Monoclinic SrMgO4 from first principles

This crystal was built from CaMgO4 (P21/c; itself made from MgO2 by substitution) by replacing Ca by Sr.

Method
Structure relaxed by PBEsol in our DFT code. Also run on that structure: the hybrid HSE06@PBE (GPAW). Relaxed separately: the machine-learned potential MACE-MPA-0.

Computing times, on virtual CPUs of a shared Intel Xeon (Granite Rapids) server
Method | k-points | One run
PBEsol (our DFT code) | 5×6×5 | 25 s on 1 CPU
r2SCAN (our DFT code) | 5×6×5 | 32 s on 1 CPU
HSE06@PBE (GPAW) | 3×3×3 | not given
MACE-MPA-0 | n/a | under 1 s on 1 CPU
One run is the wall time to compute the 12-atom cell from scratch, at fixed geometry with those k-points, plus any analysis of its bands, orbitals and charges, which differs between methods.

The HSE06@PBE k-mesh misses a band edge, which was reached by a step of 0.12 eV along the PBEsol bands. In PBEsol, the conduction edge lies off the points of symmetry and was only roughly located, which at times puts the electron mass 10% or more off.

Structure
The crystal is monoclinic (P21/c). Its primitive cell in fractional coordinates:
a, b, c = 5.13, 4.932, 5.634 Å; α, β, γ = 90°, 88°, 90°
O 0.3905 0.0026 0.9196
O 0.0045 0.9067 0.3952
O 0.9955 0.4067 0.1048
O 0.6095 0.5026 0.5804
O 0.3905 0.4974 0.4196
O 0.0045 0.5933 0.8952
O 0.9955 0.0933 0.6048
O 0.6095 0.9974 0.0804
Mg 0 0.5 0.5
Mg 0 0 0
Sr 0.5 0.5 0
Sr 0.5 0 0.5

Mg has 6 O at 2.04 to 2.27 Å.

Stability
At 0 K, PBEsol finds no imaginary vibration at the zone centre.

Properties
Property | Method and value
Band gap (eV) | PBEsol gives 2.70, HSE06@PBE gives 4.91
Formation energy (eV/atom) | PBEsol gives −1.814, MACE-MPA-0 gives −1.901
Volume per atom (Å³) | PBEsol gives 11.87, MACE-MPA-0 gives 12.54
Bulk modulus (GPa) | PBEsol gives 104, MACE-MPA-0 gives 100
Harmonic-mean electron mass (m_e) | PBEsol gives 1.175
Harmonic-mean hole mass (m_e) | PBEsol gives 2.54

In PBEsol the gap is indirect; the valence edge is mainly O p; the conduction edge is mainly O p and O s.